Relaxed structures: Cu3Sn

Films of Cu3Sn with (100) faces were cut to different thicknesses. Each has the bulk's composition, and bare surfaces. The in-plane lattice was held at the bulk's, and all atoms relaxed.

Cu3Sn (Pmmn), relaxed in PBEsol (VASP):
{"group": "Pmmn", "origin": 2, "cell": {"a": 4.259, "b": 5.45, "c": 4.775}, "sites": [["Cu", "2b", 0.25, 0.75, 0.2983], ["Cu", "4e", 0.25, 0.0031, 0.8453], ["Sn", "2a", 0.25, 0.25, 0.3441]]}

The (100) surface of Cu3Sn (Pmmn), 4.3 Å film, relaxed in PBEsol (VASP):
8
Lattice="5.4499 0 0 0 4.7743 0 0 0 15.1288" pbc="T T F"
Sn 2.725 1.585 6.247
Cu 0 1.581 6.576
Cu 1.302 3.984 6.585
Cu 4.148 3.984 6.585
Cu 1.423 0.791 8.544
Cu 4.027 0.791 8.544
Cu 2.725 3.193 8.553
Sn 0 3.189 8.881

The (100) surface of Cu3Sn (Pmmn), 6.4 Å film, relaxed in PBEsol (VASP):
12
Lattice="5.4499 0 0 0 4.7743 0 0 0 17.2577" pbc="T T F"
Sn 2.725 1.651 6.262
Cu 0 1.429 6.571
Cu 1.4 4.041 6.552
Cu 4.05 4.041 6.552
Cu 1.463 0.781 8.629
Cu 3.987 0.781 8.629
Sn 0 3.163 8.629
Cu 2.725 3.19 8.629
Cu 0 1.429 10.687
Cu 1.4 4.041 10.706
Cu 4.05 4.041 10.706
Sn 2.725 1.651 10.996

The (100) surface of Cu3Sn (Pmmn), 8.5 Å film, relaxed in PBEsol (VASP):
16
Lattice="5.4499 0 0 0 4.7743 0 0 0 19.3865" pbc="T T F"
Sn 2.725 1.627 6.301
Cu 1.413 4.031 6.536
Cu 4.037 4.031 6.536
Cu 0 1.383 6.567
Cu 1.426 0.767 8.646
Cu 4.024 0.767 8.646
Sn 0 3.149 8.558
Cu 2.725 3.258 8.652
Cu 0 1.517 10.735
Cu 1.299 4.007 10.741
Cu 4.151 4.007 10.741
Sn 2.725 1.625 10.829
Cu 2.725 3.391 12.82
Cu 1.312 0.744 12.85
Cu 4.138 0.744 12.85
Sn 0 3.147 13.085
